Relaxed structures: AsSe2

In AsSe2, every Se atom was replaced by S or Te. Each began in the structure of AsSe2, and the atoms and the lattice relaxed within its symmetry.

AsSe2 (R-3m), relaxed in r2SCAN+D3(BJ) (our DFT code):
{"group": "R-3m", "cell": {"a": 3.606, "c": 36.905}, "sites": [["As", "3a", 0, 0, 0], ["As", "3b", 0, 0, 0.5], ["Se", "6c", 0, 0, 0.1243], ["Se", "6c", 0, 0, 0.291]]}

AsSe2 (R-3m), relaxed in rVV10 (our DFT code):
{"group": "R-3m", "cell": {"a": 3.722, "c": 36.014}, "sites": [["As", "3a", 0, 0, 0], ["As", "3b", 0, 0, 0.5], ["Se", "6c", 0, 0, 0.1218], ["Se", "6c", 0, 0, 0.2887]]}

AsSe2 (R-3m), relaxed in optB86b-vdW (VASP):
{"group": "R-3m", "cell": {"a": 3.64, "c": 36.162}, "sites": [["As", "3a", 0, 0, 0], ["As", "3b", 0, 0, 0.5], ["Se", "6c", 0, 0, 0.1224], ["Se", "6c", 0, 0, 0.2893]]}

AsSe2 (R-3m), relaxed in HSE06+D3(BJ) (our DFT code):
{"group": "R-3m", "cell": {"a": 3.542, "c": 35.865}, "sites": [["As", "3a", 0, 0, 0], ["As", "3b", 0, 0, 0.5], ["Se", "6c", 0, 0, 0.1232], ["Se", "6c", 0, 0, 0.2901]]}

AsSe2 (R-3m), relaxed in LDA (CP2K):
{"group": "R-3m", "cell": {"a": 3.589, "c": 35.208}, "sites": [["As", "3a", 0, 0, 0], ["As", "3b", 0, 0, 0.5], ["Se", "6c", 0, 0, 0.122], ["Se", "6c", 0, 0, 0.2887]]}

AsS2 (R-3m), relaxed in r2SCAN+D3(BJ) (our DFT code):
{"group": "R-3m", "cell": {"a": 3.434, "c": 35.539}, "sites": [["As", "3a", 0, 0, 0], ["As", "3b", 0, 0, 0.5], ["S", "6c", 0, 0, 0.1258], ["S", "6c", 0, 0, 0.2926]]}

AsS2 (R-3m), relaxed in rVV10 (our DFT code):
{"group": "R-3m", "cell": {"a": 3.522, "c": 35.218}, "sites": [["As", "3a", 0, 0, 0], ["As", "3b", 0, 0, 0.5], ["S", "6c", 0, 0, 0.1243], ["S", "6c", 0, 0, 0.2911]]}

AsS2 (R-3m), relaxed in optB86b-vdW (VASP):
{"group": "R-3m", "cell": {"a": 3.459, "c": 35.19}, "sites": [["As", "3a", 0, 0, 0], ["As", "3b", 0, 0, 0.5], ["S", "6c", 0, 0, 0.1246], ["S", "6c", 0, 0, 0.2914]]}

AsS2 (R-3m), relaxed in HSE06+D3(BJ) (our DFT code):
{"group": "R-3m", "cell": {"a": 3.373, "c": 34.962}, "sites": [["As", "3a", 0, 0, 0], ["As", "3b", 0, 0, 0.5], ["S", "6c", 0, 0, 0.1253], ["S", "6c", 0, 0, 0.292]]}

AsS2 (R-3m), relaxed in LDA (CP2K):
{"group": "R-3m", "cell": {"a": 3.402, "c": 34.362}, "sites": [["As", "3a", 0, 0, 0], ["As", "3b", 0, 0, 0.5], ["S", "6c", 0, 0, 0.1242], ["S", "6c", 0, 0, 0.291]]}

AsTe2 (R-3m), relaxed in r2SCAN+D3(BJ) (our DFT code) (doubtful):
{"group": "R-3m", "cell": {"a": 3.948, "c": 36.621}, "sites": [["As", "3a", 0, 0, 0], ["As", "3b", 0, 0, 0.5], ["Te", "6c", 0, 0, 0.119], ["Te", "6c", 0, 0, 0.2857]]}

AsTe2 (R-3m), relaxed in rVV10 (our DFT code):
{"group": "R-3m", "cell": {"a": 4.096, "c": 36.584}, "sites": [["As", "3a", 0, 0, 0], ["As", "3b", 0, 0, 0.5], ["Te", "6c", 0, 0, 0.1183], ["Te", "6c", 0, 0, 0.2847]]}

AsTe2 (R-3m), relaxed in optB86b-vdW (VASP):
{"group": "R-3m", "cell": {"a": 3.964, "c": 36.732}, "sites": [["As", "3a", 0, 0, 0], ["As", "3b", 0, 0, 0.5], ["Te", "6c", 0, 0, 0.1181], ["Te", "6c", 0, 0, 0.2846]]}

AsTe2 (R-3m), relaxed in HSE06+D3(BJ) (our DFT code):
{"group": "R-3m", "cell": {"a": 3.785, "c": 37.036}, "sites": [["As", "3a", 0, 0, 0], ["As", "3b", 0, 0, 0.5], ["Te", "6c", 0, 0, 0.1186], ["Te", "6c", 0, 0, 0.2854]]}

AsTe2 (R-3m), relaxed in LDA (CP2K):
{"group": "R-3m", "cell": {"a": 3.935, "c": 36.216}, "sites": [["As", "3a", 0, 0, 0], ["As", "3b", 0, 0, 0.5], ["Te", "6c", 0, 0, 0.1185], ["Te", "6c", 0, 0, 0.285]]}

AsTe2 (R-3m), held on the lattice of AsSe2, relaxed in r2SCAN+D3(BJ) (our DFT code) (doubtful):
{"group": "R-3m", "cell": {"a": 3.606, "c": 36.906}, "sites": [["As", "3a", 0, 0, 0], ["As", "3b", 0, 0, 0.5], ["Te", "6c", 0, 0, 0.1175], ["Te", "6c", 0, 0, 0.2839]]}

AsTe2 (R-3m), held on the lattice of AsSe2, relaxed in rVV10 (our DFT code):
{"group": "R-3m", "cell": {"a": 3.722, "c": 36.019}, "sites": [["As", "3a", 0, 0, 0], ["As", "3b", 0, 0, 0.5], ["Te", "6c", 0, 0, 0.1166], ["Te", "6c", 0, 0, 0.283]]}

AsTe2 (R-3m), held on the lattice of AsSe2, relaxed in optB86b-vdW (VASP):
{"group": "R-3m", "cell": {"a": 3.639, "c": 36.168}, "sites": [["As", "3a", 0, 0, 0], ["As", "3b", 0, 0, 0.5], ["Te", "6c", 0, 0, 0.1164], ["Te", "6c", 0, 0, 0.2828]]}

AsTe2 (R-3m), held on the lattice of AsSe2, relaxed in HSE06+D3(BJ) (our DFT code):
{"group": "R-3m", "cell": {"a": 3.542, "c": 35.874}, "sites": [["As", "3a", 0, 0, 0], ["As", "3b", 0, 0, 0.5], ["Te", "6c", 0, 0, 0.1167], ["Te", "6c", 0, 0, 0.2831]]}

AsTe2 (R-3m), held on the lattice of AsSe2, relaxed in LDA (CP2K):
{"group": "R-3m", "cell": {"a": 3.588, "c": 35.257}, "sites": [["As", "3a", 0, 0, 0], ["As", "3b", 0, 0, 0.5], ["Te", "6c", 0, 0, 0.1165], ["Te", "6c", 0, 0, 0.2829]]}
